Relaxed structures: MoReS4

Hydrostatic pressure was applied to MoReS4. The atoms and the lattice relaxed at each pressure.

MoReS4 (P-3m1), at 4 GPa, relaxed in PBE+D3(BJ) (VASP):
{"group": "P-3m1", "cell": {"a": 3.099, "c": 23.141}, "sites": [["Mo", "2d", "1/3", "2/3", 0.6258], ["Re", "2d", "1/3", "2/3", 0.1245], ["S", "2d", "1/3", "2/3", 0.3061], ["S", "2d", "1/3", "2/3", 0.4423], ["S", "2d", "1/3", "2/3", 0.8078], ["S", "2d", "1/3", "2/3", 0.945]]}
